Relaxed structures: Zr2Ge2TeO

In Zr2Ge2TeO, every Zr atom was replaced by Ti, Sn or Hf. Each began in the structure of Zr2Ge2TeO, and the atoms and the lattice relaxed within its symmetry.

Ti2Ge2TeO (P4mm), held on the lattice of Zr2Ge2TeO, relaxed in PBE:
{"group": "P4mm", "cell": {"a": 3.537, "c": 9.078}, "sites": [["Ge", "2c", 0, 0.5, 0.9837], ["O", "1b", 0.5, 0.5, 0.7], ["Te", "1a", 0, 0, 0.3685], ["Ti", "1a", 0, 0, 0.7492], ["Ti", "1b", 0.5, 0.5, 0.2149]]}
